Relaxed structures: Mn4N3

In Mn4N3, one Mn atom in 20 (5-fold site) was replaced by Cr, Cu or Sn. All runs used one cell of 35 atoms, in which the atoms and the lattice relaxed.

Mn4N3 (I4/mmm), spin-polarized, relaxed in r2SCAN:
{"group": "I4/mmm", "cell": {"a": 4.165, "c": 8.148}, "sites": [["Mn", "4c", 0, 0.5, 0], ["Mn", "4e", 0, 0, 0.248], ["N", "2a", 0, 0, 0], ["N", "4d", 0, 0.5, 0.25]]}

Mn4N3 (I4/mmm), spin-polarized, relaxed in PBEsol:
{"group": "I4/mmm", "cell": {"a": 3.997, "c": 7.876}, "sites": [["Mn", "4c", 0, 0.5, 0], ["Mn", "4e", 0, 0, 0.248], ["N", "2a", 0, 0, 0], ["N", "4d", 0, 0.5, 0.25]]}

Cr substituting for Mn (5-fold site) in Mn4N3 (I4/mmm), 1 in 20, spin-polarized, relaxed in r2SCAN:
{"group": "I4", "cell": {"a": 9.311, "c": 8.138}, "sites": [["Cr", "2a", 0, 0, 0.7464], ["Mn", "2a", 0, 0, 0.2455], ["Mn", "4b", 0, 0.5, 0.4998], ["Mn", "8c", 0.0988, 0.8, 0.9997], ["Mn", "8c", 0.0991, 0.8026, 0.5009], ["Mn", "8c", 0.1001, 0.2998, 0.7484], ["Mn", "8c", 0.1002, 0.3, 0.2523], ["N", "2a", 0, 0, 0.9959], ["N", "4b", 0, 0.5, 0.25], ["N", "8c", 0.0993, 0.8014, 0.7514], ["N", "8c", 0.0997, 0.8008, 0.2498], ["N", "8c", 0.0999, 0.3001, 0.5005]]}

Cr substituting for Mn (5-fold site) in Mn4N3 (I4/mmm), 1 in 20, spin-polarized, relaxed in PBEsol:
{"group": "I4", "cell": {"a": 8.941, "c": 7.871}, "sites": [["Cr", "2a", 0, 0, 0.7492], ["Mn", "2a", 0, 0, 0.2484], ["Mn", "4b", 0, 0.5, 0.0006], ["Mn", "8c", 0.0979, 0.8043, 0.5007], ["Mn", "8c", 0.0985, 0.7998, 0.9993], ["Mn", "8c", 0.1003, 0.2999, 0.2517], ["Mn", "8c", 0.1003, 0.301, 0.7485], ["N", "2a", 0, 0, 0.9991], ["N", "4b", 0, 0.5, 0.2507], ["N", "8c", 0.0994, 0.7999, 0.2499], ["N", "8c", 0.1005, 0.3002, 0.5], ["N", "8c", 0.1005, 0.7992, 0.7501]]}

Cu substituting for Mn (5-fold site) in Mn4N3 (I4/mmm), 1 in 20, spin-polarized, relaxed in r2SCAN:
{"group": "I4", "cell": {"a": 9.317, "c": 8.131}, "sites": [["Cu", "2a", 0, 0, 0.7051], ["Mn", "2a", 0, 0, 0.2449], ["Mn", "4b", 0, 0.5, 0.0027], ["Mn", "8c", 0.0982, 0.2997, 0.2539], ["Mn", "8c", 0.0987, 0.2957, 0.7501], ["Mn", "8c", 0.0989, 0.8018, 0], ["Mn", "8c", 0.1004, 0.7993, 0.5019], ["N", "2a", 0, 0, 0.9979], ["N", "4b", 0, 0.5, 0.2524], ["N", "8c", 0.0984, 0.8003, 0.2513], ["N", "8c", 0.0999, 0.3003, 0.5018], ["N", "8c", 0.1047, 0.7917, 0.7515]]}

Cu substituting for Mn (5-fold site) in Mn4N3 (I4/mmm), 1 in 20, spin-polarized, relaxed in PBEsol:
{"group": "I4", "cell": {"a": 8.935, "c": 7.872}, "sites": [["Cu", "2a", 0, 0, 0.6758], ["Mn", "2a", 0, 0, 0.2432], ["Mn", "4b", 0, 0.5, 0.003], ["Mn", "8c", 0.0975, 0.8025, 0.002], ["Mn", "8c", 0.0984, 0.2994, 0.2543], ["Mn", "8c", 0.0992, 0.2976, 0.7507], ["Mn", "8c", 0.1046, 0.7891, 0.5011], ["N", "2a", 0, 0, 0.0014], ["N", "4b", 0, 0.5, 0.2525], ["N", "8c", 0.1017, 0.8006, 0.253], ["N", "8c", 0.1022, 0.7945, 0.7539], ["N", "8c", 0.1023, 0.3011, 0.5023]]}

Sn substituting for Mn (5-fold site) in Mn4N3 (I4/mmm), 1 in 20, spin-polarized, relaxed in r2SCAN:
{"group": "I4", "cell": {"a": 9.437, "c": 8.147}, "sites": [["Mn", "2a", 0, 0, 0.2416], ["Mn", "4b", 0, 0.5, 0.0016], ["Mn", "8c", 0.099, 0.2986, 0.2548], ["Mn", "8c", 0.1007, 0.7965, 0.0029], ["Mn", "8c", 0.1009, 0.3042, 0.7504], ["Mn", "8c", 0.1023, 0.7928, 0.4987], ["N", "2a", 0, 0, 0.9849], ["N", "4b", 0, 0.5, 0.2515], ["N", "8c", 0.0968, 0.8007, 0.2507], ["N", "8c", 0.1008, 0.3019, 0.502], ["N", "8c", 0.1042, 0.7922, 0.7538], ["Sn", "2a", 0, 0, 0.7143]]}

Sn substituting for Mn (5-fold site) in Mn4N3 (I4/mmm), 1 in 20, spin-polarized, relaxed in PBEsol:
{"group": "I4", "cell": {"a": 9.056, "c": 7.888}, "sites": [["Mn", "2a", 0, 0, 0.2307], ["Mn", "4b", 0, 0.5, 0.0042], ["Mn", "8c", 0.0963, 0.2992, 0.2537], ["Mn", "8c", 0.0985, 0.7972, 0.0051], ["Mn", "8c", 0.1011, 0.3066, 0.7518], ["Mn", "8c", 0.1034, 0.7921, 0.4985], ["N", "2a", 0, 0, 0.9794], ["N", "4b", 0, 0.5, 0.2537], ["N", "8c", 0.1005, 0.8031, 0.2519], ["N", "8c", 0.1008, 0.3005, 0.5026], ["N", "8c", 0.1057, 0.7884, 0.7557], ["Sn", "2a", 0, 0, 0.6968]]}
